Crystal record: LiFeP2O7 (P21)

The starting structure is Materials Project mp-19294.

VASP relaxed the atoms and the lattice in PBE+U, with PBE PAW potentials (Li_sv, O, P, Fe_pv), a 520 eV cutoff, Gaussian smearing of 0.05 eV, U = 5.3 eV on Fe d and 5×3×4 k-points along the computed cell's own vectors. r2SCAN was run once at that geometry, with no U, from the same starting spins. The spins are collinear and spin–orbit coupling is left out, so no moment has an orbital part. An atom's moment is the part within a sphere round it, so the atoms' moments needn't add up to the cell's. In a test, such moments on V to Ni lay typically 0.2 to 0.4 μB from measured ordered moments. In a test, a search of spin orders like the one below ended with antiparallel spins for three in four known antiferromagnets, and with parallel ones for seven in eight ferromagnets.

Computing times, on virtual CPUs of a shared server
Method | k-points | Work | Runs | Total CPU time
PBE+U (VASP) | 5×3×4 | 1 cell of 22 atoms, relaxed | 5 | 74 min
r2SCAN (VASP) | 5×3×4 | 1 cell of 22 atoms, fixed geometry | 1 | 44 min
A total includes any relaxation, mostly from another method's geometry, and further runs for band edges, spin states, other properties or references, whose cells and meshes can differ.

The PBE+U formation energy is against the pure elements, each relaxed by the same method but with no U on Fe. It includes the fitted corrections of Wang et al. (2021) that the Materials Project uses: −0.687 eV for each O and −2.256 eV for each Fe. In a test on known compounds, such values lay typically 0.05 eV per atom from measured enthalpies, and over 0.18 in one case of ten. It doesn't show whether the crystal is stable against other compounds.

The crystal is monoclinic (P21). Its 22-atom cell in JSON:
{"lattice_angstrom": [[4.9032, 0.0, 0.0414], [0.0, 8.2293, 0.0], [-2.2992, 0.0, 6.6334]], "species": ["Li", "Li", "O", "O", "O", "O", "O", "O", "O", "O", "O", "O", "O", "O", "O", "O", "P", "P", "P", "P", "Fe", "Fe"], "fractional": [[0.8253, 0.8594, 0.3384], [0.1747, 0.3594, 0.6616], [0.5952, 0.6546, 0.7573], [0.0464, 0.8309, 0.8593], [0.9536, 0.3309, 0.1407], [0.8601, 0.6998, 0.1201], [0.8137, 0.0399, 0.5159], [0.7545, 0.3465, 0.4872], [0.5999, 0.6808, 0.3975], [0.1863, 0.5399, 0.4841], [0.4048, 0.1546, 0.2427], [0.4071, 0.4362, 0.0834], [0.5929, 0.9362, 0.9166], [0.4001, 0.1808, 0.6025], [0.2455, 0.8465, 0.5128], [0.1399, 0.1998, 0.8799], [0.7818, 0.7878, 0.917], [0.2182, 0.2878, 0.083], [0.6008, 0.182, 0.4746], [0.3992, 0.682, 0.5254], [0.2147, 0.0022, 0.7331], [0.7853, 0.5022, 0.2669]]}

Spin moments in μB, in the same order of atoms:
PBE+U: 0.00 0.00 0.00 0.08 −0.08 −0.05 0.05 −0.06 −0.05 −0.05 0.00 −0.08 0.08 0.05 0.06 0.05 0.00 0.00 0.00 0.00 4.37 −4.37
r2SCAN: 0.00 0.00 0.00 0.10 −0.10 −0.07 0.06 −0.07 −0.06 −0.06 0.00 −0.11 0.11 0.06 0.07 0.07 0.00 0.00 0.00 0.00 4.22 −4.22

Net spin moment of the 22-atom cell: PBE+U gives 0.00 μB, r2SCAN gives 0.00 μB
Formation energy: PBE+U gives −2.542 eV/atom
Volume: PBE+U gives 12.20 Å³ per atom

In PBE+U the state given has antiparallel spins that cancel, and a gap at the computed k-points. Its spins started with sizes of 5 μB on Fe. The crystal was first relaxed from a start with parallel spins, and one other pattern of signs was then tried at that geometry. That lay 12 meV per atom of Fe below the first state, so it was relaxed in its turn and is the one given. The first had parallel spins, with a net moment of 10.00 μB for this cell. An order that wasn't tried may lie lower. The relaxation kept the symmetry of the atoms and their starting spins. Any distortions of under 0.02 Å were then averaged out.